Relaxed structures: SrZrO3

Films of SrZrO3 with (001) faces were cut to different thicknesses. Each has the bulk's composition, and bare surfaces. Indices refer to the conventional cell of the ordered crystal (C2/c). The in-plane lattice was held at the bulk's, and all atoms relaxed.

SrZrO3 (C2/c), relaxed in HSE06:
{"group": "C2/c", "cell": {"a": 11.174, "b": 10.002, "c": 5.563, "beta": 94.14}, "sites": [["O", "8f", 0.096, 0.424, 0.9364], ["O", "8f", 0.1008, 0.282, 0.4549], ["O", "8f", 0.1276, 0.1111, 0.8779], ["Sr", "8f", 0.2167, 0.1077, 0.2849], ["Zr", "4e", 0, 0.2285, 0.75], ["Zr", "4e", 0, 0.4153, 0.25]]}

SrZrO3 (C2/c), relaxed in PBEsol:
{"group": "C2/c", "cell": {"a": 11.1, "b": 9.966, "c": 5.544, "beta": 94.39}, "sites": [["O", "8f", 0.0972, 0.4238, 0.9371], ["O", "8f", 0.1025, 0.2819, 0.4565], ["O", "8f", 0.1283, 0.1101, 0.8804], ["Sr", "8f", 0.2172, 0.107, 0.2874], ["Zr", "4e", 0, 0.2287, 0.75], ["Zr", "4e", 0, 0.4151, 0.25]]}

SrZrO3 (C2/c), relaxed in r2SCAN:
{"group": "C2/c", "cell": {"a": 11.171, "b": 10.04, "c": 5.568, "beta": 94.24}, "sites": [["O", "8f", 0.0969, 0.4244, 0.9369], ["O", "8f", 0.1015, 0.2821, 0.4555], ["O", "8f", 0.1282, 0.111, 0.8787], ["Sr", "8f", 0.2173, 0.1071, 0.2879], ["Zr", "4e", 0, 0.2285, 0.75], ["Zr", "4e", 0, 0.4152, 0.25]]}

The (001) surface of SrZrO3 (C2/c), 5.5 Å film, relaxed in HSE06:
20
Lattice="7.4986 -0.0118 0 -0.816 7.4541 0 0 0 18.0465" pbc="T T F"
O 1.18 3.278 6.419
O 3.418 5.235 6.886
Sr 6.673 2.892 7.524
Zr 2.65 3.409 7.553
O 5.765 0.619 7.715
Zr 4.86 6.162 7.92
Sr 1.362 6.461 7.998
O 6.664 5.396 8.057
O 2.462 1.45 8.368
O 4.544 3.523 8.874
O 1.82 4.204 9.173
O 3.903 6.278 9.678
Sr 5.003 1.266 10.048
O 7.2 2.319 9.989
Zr 1.505 1.565 10.126
O 0.599 7.108 10.331
Zr 3.715 4.319 10.494
Sr -0.308 4.835 10.523
O 2.946 2.492 11.16
O 5.185 4.45 11.628

The (001) surface of SrZrO3 (C2/c), 5.5 Å film, relaxed in PBEsol:
20
Lattice="7.4586 -0.0009 0 -0.8008 7.4155 0 0 0 18.0465" pbc="T T F"
O 1.188 3.197 6.411
O 3.408 5.201 6.872
Sr 6.658 2.889 7.538
Zr 2.66 3.374 7.549
O 5.733 0.629 7.723
Zr 4.839 6.124 7.928
Sr 1.395 6.424 8.036
O 6.657 5.373 8.077
O 2.529 1.428 8.396
O 4.549 3.546 8.888
O 1.793 4.152 9.158
O 3.813 6.27 9.651
Sr 4.947 1.274 10.011
O 7.144 2.324 9.97
Zr 1.503 1.574 10.119
O 0.609 7.069 10.323
Zr 3.682 4.324 10.498
Sr -0.316 4.809 10.509
O 2.935 2.497 11.174
O 5.154 4.501 11.635

The (001) surface of SrZrO3 (C2/c), 5.5 Å film, relaxed in r2SCAN:
20
Lattice="7.5102 0.0031 0 -0.8024 7.4672 0 0 0 18.0465" pbc="T T F"
O 1.196 3.264 6.406
O 3.44 5.243 6.873
Sr 6.693 2.914 7.525
Zr 2.673 3.409 7.544
O 5.773 0.636 7.714
Zr 4.879 6.18 7.919
Sr 1.394 6.472 8.004
O 6.693 5.418 8.067
O 2.51 1.449 8.381
O 4.571 3.553 8.885
O 1.819 4.202 9.161
O 3.88 6.306 9.665
Sr 4.996 1.283 10.042
O 7.207 2.341 9.98
Zr 1.511 1.575 10.128
O 0.617 7.119 10.333
Zr 3.717 4.347 10.502
Sr -0.303 4.841 10.522
O 2.95 2.512 11.173
O 5.194 4.491 11.641

The (001) surface of SrZrO3 (C2/c), 8.3 Å film, relaxed in HSE06:
30
Lattice="7.4986 -0.0118 0 -0.816 7.4541 0 0 0 20.81" pbc="T T F"
O 1.07 2.614 6.621
O 3.227 4.911 6.607
O 5.629 0.615 7.146
Sr 6.371 3.152 7.321
Sr 0.738 0.367 7.41
O 6.352 5.594 7.435
Zr 4.508 6.174 7.482
Zr 2.489 3.37 7.697
O 2.503 1.487 8.737
O 4.396 3.562 8.764
O 7.174 1.785 9.355
O 1.755 4.091 9.416
O 3.838 6.344 9.37
Sr 4.786 1.267 9.741
Zr 1.322 1.952 10.405
Zr 3.721 4.623 10.405
Sr 0.27 5.323 11.069
O 3.402 2.612 11.394
O 5.419 4.924 11.44
O 1.345 0.298 11.455
O 2.593 5.181 12.046
O 0.733 3.076 12.073
Zr 2.607 3.264 13.113
Zr 5.178 5.572 13.328
Sr 7.308 1.189 13.4
O 4.404 7.343 13.375
Sr 1.974 7.1 13.489
O -0.469 6.09 13.664
O 2.008 1.773 14.189
O 4.06 4.163 14.203

The (001) surface of SrZrO3 (C2/c), 8.3 Å film, relaxed in PBEsol:
30
Lattice="7.4586 -0.0009 0 -0.8008 7.4155 0 0 0 20.81" pbc="T T F"
O 1.061 2.578 6.624
O 3.219 4.89 6.599
O 5.611 0.63 7.185
Sr 6.344 3.14 7.33
Sr 0.733 0.357 7.444
O 6.347 5.566 7.474
Zr 4.494 6.143 7.509
Zr 2.482 3.352 7.7
O 2.509 1.472 8.743
O 4.387 3.547 8.764
O 7.139 1.791 9.344
O 1.739 4.078 9.418
O 3.807 6.332 9.388
Sr 4.773 1.271 9.746
Zr 1.328 1.955 10.405
Zr 3.705 4.603 10.405
Sr 0.279 5.307 11.064
O 3.394 2.591 11.392
O 5.414 4.89 11.422
O 1.342 0.299 11.466
O 2.583 5.167 12.046
O 0.721 3.077 12.067
Zr 2.593 3.253 13.11
Zr 5.152 5.552 13.301
O 4.38 7.332 13.336
Sr 7.262 1.191 13.366
Sr 1.968 7.069 13.48
O -0.448 6.071 13.625
O 1.976 1.756 14.186
O 4.044 4.15 14.211

The (001) surface of SrZrO3 (C2/c), 8.3 Å film, relaxed in r2SCAN:
30
Lattice="7.5102 0.0031 0 -0.8024 7.4672 0 0 0 20.81" pbc="T T F"
O 1.088 2.605 6.608
O 3.274 4.912 6.592
O 5.661 0.624 7.15
Sr 6.391 3.154 7.323
Sr 0.76 0.353 7.415
O 6.397 5.607 7.49
Zr 4.541 6.189 7.494
Zr 2.515 3.367 7.685
O 2.527 1.48 8.741
O 4.421 3.56 8.773
O 7.191 1.798 9.348
O 1.762 4.098 9.403
O 3.842 6.366 9.376
Sr 4.808 1.271 9.777
Zr 1.332 1.963 10.405
Zr 3.731 4.634 10.405
Sr 0.272 5.344 11.033
O 3.409 2.619 11.407
O 5.441 4.931 11.434
O 1.342 0.303 11.462
O 2.589 5.206 12.037
O 0.724 3.099 12.069
Zr 2.601 3.29 13.125
Zr 5.19 5.606 13.316
O 4.412 7.389 13.32
Sr 7.303 1.225 13.395
Sr 1.973 7.12 13.487
O -0.463 6.123 13.66
O 1.997 1.789 14.202
O 4.056 4.21 14.218

The (001) surface of SrZrO3 (C2/c), 11.1 Å film, relaxed in HSE06:
40
Lattice="7.4986 -0.0118 0 -0.816 7.4541 0 0 0 23.5735" pbc="T T F"
O 1.45 2.268 6.632
O 3.249 5.087 6.8
O 5.398 0.546 7.159
Sr 1.156 7.348 7.235
Sr 6.609 2.669 7.345
Zr 4.789 6.152 7.619
Zr 2.699 3.315 7.741
O 6.745 5.716 7.699
O 4.556 3.548 8.758
O 2.65 1.448 8.898
O 1.892 4.135 9.335
O 7.166 2.006 9.491
O 4.161 6.292 9.492
Sr 4.899 1.181 10.088
Sr -0.103 5.219 10.299
Zr 1.345 1.806 10.459
Zr 3.766 4.533 10.463
O 1.307 0.002 11.147
O 3.264 2.69 11.441
O 5.394 4.764 11.619
O 0.653 3.249 11.954
O 2.783 5.323 12.133
O 5.557 0.557 12.427
Zr 2.281 3.48 13.111
Zr 4.702 6.207 13.115
Sr 6.15 2.794 13.274
Sr 1.149 6.831 13.485
O 1.886 1.721 14.082
O 6.38 5.995 14.082
O 4.156 3.878 14.238
O 3.398 6.565 14.676
O 1.491 4.465 14.816
Zr 3.349 4.697 15.832
O 6.801 2.285 15.875
Zr 1.258 1.861 15.955
Sr -0.562 5.344 16.229
Sr 4.891 0.665 16.339
O 1.466 0.013 16.415
O 2.798 2.926 16.774
O 4.598 5.744 16.941

The (001) surface of SrZrO3 (C2/c), 11.1 Å film, relaxed in PBEsol:
40
Lattice="7.4586 -0.0009 0 -0.8008 7.4155 0 0 0 23.5735" pbc="T T F"
O 1.468 2.22 6.654
O 3.195 5.116 6.847
O 5.377 0.567 7.223
Sr 1.23 7.266 7.284
Sr 6.607 2.669 7.35
O 6.749 5.671 7.723
Zr 4.788 6.121 7.659
Zr 2.702 3.299 7.755
O 4.564 3.556 8.751
O 2.677 1.438 8.922
O 1.891 4.113 9.352
O 7.14 2.042 9.492
O 4.189 6.283 9.539
Sr 4.912 1.203 10.093
Sr -0.113 5.168 10.289
Zr 1.358 1.796 10.467
Zr 3.755 4.514 10.473
O 0.479 7.396 11.143
O 3.265 2.667 11.448
O 5.38 4.719 11.64
O 0.647 3.262 11.933
O 2.762 5.315 12.126
O 5.548 0.585 12.431
Zr 2.271 3.468 13.101
Zr 4.668 6.185 13.106
Sr 6.14 2.814 13.284
Sr 1.114 6.779 13.48
O 1.838 1.698 14.035
O 6.345 5.938 14.081
O 4.136 3.868 14.221
O 3.35 6.543 14.651
O 1.462 4.425 14.823
Zr 3.325 4.682 15.819
Zr 1.239 1.861 15.914
O 6.736 2.31 15.85
Sr 6.879 5.312 16.223
Sr 4.797 0.715 16.289
O 0.649 7.414 16.351
O 2.831 2.865 16.727
O 4.558 5.762 16.92

The (001) surface of SrZrO3 (C2/c), 11.1 Å film, relaxed in r2SCAN:
40
Lattice="7.5102 0.0031 0 -0.8024 7.4672 0 0 0 23.5735" pbc="T T F"
O 1.48 2.264 6.622
O 3.215 5.164 6.825
O 5.402 0.572 7.202
Sr 6.645 2.705 7.329
Sr 1.252 7.313 7.254
Zr 4.819 6.173 7.632
Zr 2.717 3.332 7.731
O 6.783 5.714 7.691
O 4.588 3.588 8.732
O 2.68 1.462 8.903
O 1.907 4.151 9.334
O 7.19 2.066 9.49
O 4.215 6.323 9.519
Sr 4.937 1.213 10.082
Sr -0.109 5.205 10.287
Zr 1.363 1.81 10.458
Zr 3.781 4.551 10.465
O 0.49 7.46 11.136
O 3.286 2.695 11.444
O 5.41 4.76 11.631
O 0.663 3.281 11.943
O 2.787 5.346 12.13
O 5.583 0.581 12.437
Zr 2.292 3.489 13.109
Zr 4.71 6.23 13.115
Sr 6.181 2.836 13.286
Sr 1.136 6.828 13.491
O 1.858 1.718 14.054
O 6.393 5.978 14.084
O 4.166 3.89 14.24
O 3.392 6.579 14.67
O 1.485 4.453 14.842
Zr 3.356 4.709 15.843
Zr 1.254 1.868 15.941
O 6.8 2.33 15.882
Sr -0.573 5.335 16.245
Sr 4.821 0.728 16.32
O 1.473 0.002 16.372
O 2.857 2.877 16.749
O 4.592 5.776 16.952
